Relaxed structures: YVO4

In YVO4, one Y atom in 4 was replaced by Ag, In or Bi. All runs used one cell of 24 atoms, in which the atoms and the lattice relaxed.

Ag substituting for Y in YVO4 (I41/a), 1 in 4, spin-polarized, relaxed in HSE06:
24
Lattice="2.4733 -2.4805 5.6353 -2.4733 2.4805 5.6353 -5.0595 -5.0745 0" pbc="T T T"
O -3.783 -4.356 1.937
O -1.245 -0.752 1.914
Y -5.031 -2.566 2.821
V -2.558 -5.046 2.87
Ag -0.028 -2.509 3.177
O -3.269 -1.288 3.706
O -1.734 1.231 3.706
O -3.347 -6.322 3.752
O -1.769 -3.771 3.752
O -4.218 -3.77 4.69
O -0.77 -1.302 4.743
V -4.956 -5.061 5.553
V -0.16 -5.031 5.553
Y -2.544 -2.463 5.656
Y -2.459 2.406 5.656
O -3.883 -0.757 6.416
O -1.12 0.7 6.416
O -3.753 -5.779 6.514
O -1.363 -4.313 6.514
O -1.284 -1.785 7.55
O -3.806 -3.255 7.572
V -0.028 -2.509 8.443
O -3.371 -3.841 10.325
O -1.76 -1.235 10.378

Ag substituting for Y in YVO4 (I41/a), 1 in 4, spin-polarized, relaxed in PBEsol:
24
Lattice="2.4632 -2.4707 5.5841 -2.4632 2.4707 5.5841 -5.0546 -5.0701 0" pbc="T T T"
O -3.802 -4.341 1.894
O -1.224 -0.785 1.89
V -2.559 -5.038 2.839
Ag -0.032 -2.503 3.08
O -3.336 -6.32 3.727
O -1.783 -3.756 3.727
O -3.268 -1.293 3.685
O -1.722 1.228 3.685
O -4.21 -3.768 4.632
O -0.775 -1.287 4.691
V -4.966 -5.067 5.51
V -0.153 -5.009 5.51
Y -2.541 -2.465 5.602
Y -2.449 2.401 5.602
O -3.856 -0.781 6.398
O -1.134 0.717 6.398
O -3.754 -5.807 6.485
O -1.365 -4.269 6.485
O -3.78 -3.265 7.478
O -1.303 -1.751 7.475
Y -2.559 -5.038 8.367
V -0.032 -2.503 8.368
O -3.372 -3.837 10.216
O -1.752 -1.248 10.275

Ag substituting for Y in YVO4 (I41/a), 1 in 4, spin-polarized, relaxed in r2SCAN:
24
Lattice="2.4786 -2.4856 5.617 -2.4786 2.4856 5.617 -5.071 -5.0857 0" pbc="T T T"
O -3.809 -4.358 1.911
O -1.239 -0.775 1.904
V -2.564 -5.057 2.848
Ag -0.028 -2.514 3.105
O -3.339 -6.338 3.741
O -1.789 -3.776 3.741
O -3.279 -1.29 3.703
O -1.735 1.233 3.703
O -4.233 -3.783 4.671
O -0.771 -1.292 4.718
V -4.984 -5.079 5.547
V -0.144 -5.035 5.547
Y -2.548 -2.471 5.636
Y -2.466 2.414 5.636
O -3.872 -0.769 6.43
O -1.142 0.712 6.43
O -3.768 -5.817 6.512
O -1.36 -4.297 6.512
O -3.797 -3.271 7.528
O -1.296 -1.768 7.521
Y -2.564 -5.057 8.42
V -0.028 -2.514 8.418
O -3.373 -3.846 10.288
O -1.764 -1.251 10.335

In substituting for Y in YVO4 (I41/a), 1 in 4, relaxed in HSE06:
24
Lattice="2.4885 -2.4886 5.5847 -2.4885 2.4886 5.5847 -4.9797 -4.9801 0" pbc="T T T"
O -3.731 -4.256 1.882
O -1.196 -0.763 1.945
Y -4.979 -2.491 2.793
In -0.001 -2.489 2.796
V -2.489 -0.001 2.793
O -3.247 -6.276 3.64
O -1.734 -3.683 3.64
O -3.218 -1.237 3.702
O -1.76 1.236 3.702
O -4.235 -3.737 4.683
O -0.705 -1.279 4.691
V -0.004 -4.967 5.583
Y -2.481 -2.474 5.586
V 0.002 -0.012 5.583
Y -2.497 2.472 5.586
O -3.725 -5.727 6.494
O -1.257 -4.232 6.494
O -3.714 -0.702 6.47
O -1.264 0.701 6.47
O -3.738 -3.214 7.467
O -1.294 -1.727 7.53
V -4.979 -2.491 8.376
O -3.235 -3.733 10.267
O -1.785 -1.211 10.276

In substituting for Y in YVO4 (I41/a), 1 in 4, relaxed in PBEsol:
24
Lattice="2.4878 -2.4876 5.5447 -2.4878 2.4876 5.5447 -4.977 -4.9768 0" pbc="T T T"
O -3.737 -4.242 1.856
O -1.191 -0.769 1.908
V -2.489 -4.976 2.774
Y -4.977 -2.489 2.774
In 0 -2.488 2.774
O -3.251 -6.276 3.637
O -1.727 -3.677 3.637
O -3.229 -1.244 3.688
O -1.748 1.243 3.688
O -4.221 -3.728 4.635
O -0.719 -1.284 4.64
V -0.003 -4.963 5.544
Y -2.484 -2.474 5.545
V 0.002 -0.013 5.544
Y -2.493 2.473 5.545
O -3.707 -0.715 6.442
O -1.269 0.714 6.442
O -3.716 -5.736 6.461
O -1.262 -4.217 6.461
O -3.728 -3.224 7.401
O -1.297 -1.719 7.453
V 0 -2.488 8.314
O -3.244 -3.737 10.18
O -1.769 -1.204 10.185

In substituting for Y in YVO4 (I41/a), 1 in 4, relaxed in r2SCAN:
24
Lattice="2.4968 -2.4967 5.5722 -2.4968 2.4967 5.5722 -4.9948 -4.9948 0" pbc="T T T"
O -3.746 -4.26 1.869
O -1.198 -0.772 1.929
V -2.498 -4.994 2.786
Y -4.995 -2.498 2.788
In 0 -2.497 2.788
O -3.262 -6.297 3.643
O -1.733 -3.692 3.643
O -3.238 -1.243 3.703
O -1.757 1.242 3.703
O -4.24 -3.747 4.665
O -0.714 -1.287 4.665
V -0.001 -4.98 5.572
Y -2.49 -2.481 5.573
V 0 -0.014 5.572
Y -2.504 2.481 5.573
O -3.736 -5.754 6.489
O -1.26 -4.235 6.489
O -3.721 -0.709 6.469
O -1.274 0.708 6.469
O -3.747 -3.232 7.441
O -1.299 -1.725 7.501
V 0 -2.497 8.357
O -3.252 -3.745 10.237
O -1.784 -1.211 10.238

Bi substituting for Y in YVO4 (I41/a), 1 in 4, relaxed in HSE06:
24
Lattice="2.5191 -2.5197 5.6577 -2.5191 2.5197 5.6577 -5.0393 -5.0403 0" pbc="T T T"
O -3.8 -4.327 1.941
O -1.26 -0.684 1.902
Y -5.039 -2.52 2.828
Bi 0 -2.52 2.828
V -2.519 0 2.832
O -3.224 -1.287 3.713
O -1.815 1.287 3.713
O -3.213 -6.291 3.759
O -1.827 -3.789 3.759
O -4.325 -3.758 4.752
O -0.737 -1.254 4.793
Y -2.512 -7.549 5.658
V -5.026 -5.027 5.657
Y -2.528 -2.531 5.658
V -5.052 -0.014 5.657
O -3.786 -0.754 6.536
O -1.253 0.753 6.536
O -3.756 -5.739 6.551
O -1.284 -4.342 6.551
O -3.759 -3.234 7.599
O -1.259 -1.836 7.56
V -5.039 -2.52 8.484
O -3.234 -3.803 10.41
O -1.783 -1.266 10.45

Bi substituting for Y in YVO4 (I41/a), 1 in 4, relaxed in PBEsol:
24
Lattice="2.5155 -2.5157 5.6204 -2.5155 2.5157 5.6204 -5.0316 -5.0321 0" pbc="T T T"
O -3.804 -4.304 1.913
O -1.254 -0.693 1.874
Bi 0 -2.516 2.811
V -2.516 0 2.818
O -3.232 -1.297 3.704
O -1.799 1.297 3.704
O -3.22 -6.283 3.751
O -1.812 -3.781 3.751
O -4.306 -3.743 4.705
O -0.755 -1.258 4.75
Y -2.505 -7.535 5.62
V -5.016 -5.019 5.62
V -0.016 -5.045 5.62
Y -2.527 -2.529 5.62
O -3.74 -5.743 6.521
O -1.292 -4.321 6.521
O -3.778 -0.771 6.507
O -1.253 0.77 6.507
O -3.743 -3.244 7.533
O -1.262 -1.823 7.494
Y -2.516 -5.032 8.429
V -5.031 -2.516 8.422
O -3.242 -3.805 10.326
O -1.761 -1.258 10.37

Bi substituting for Y in YVO4 (I41/a), 1 in 4, relaxed in r2SCAN:
24
Lattice="2.5257 -2.5261 5.6523 -2.5257 2.5261 5.6523 -5.0522 -5.053 0" pbc="T T T"
O -3.813 -4.328 1.93
O -1.262 -0.695 1.892
Y -5.052 -2.527 2.825
Bi 0 -2.526 2.826
V -2.526 0 2.831
O -3.241 -1.295 3.719
O -1.81 1.295 3.719
O -3.231 -6.307 3.764
O -1.821 -3.798 3.764
O -4.327 -3.764 4.739
O -0.749 -1.26 4.779
Y -2.517 -7.568 5.652
V -0.015 -5.065 5.652
V -5.038 -5.04 5.652
Y -2.536 -2.538 5.652
O -3.795 -0.765 6.539
O -1.256 0.764 6.539
O -3.762 -5.763 6.553
O -1.291 -4.342 6.553
O -1.264 -1.831 7.544
O -3.765 -3.252 7.582
V -5.052 -2.527 8.473
O -3.251 -3.815 10.391
O -1.777 -1.267 10.432
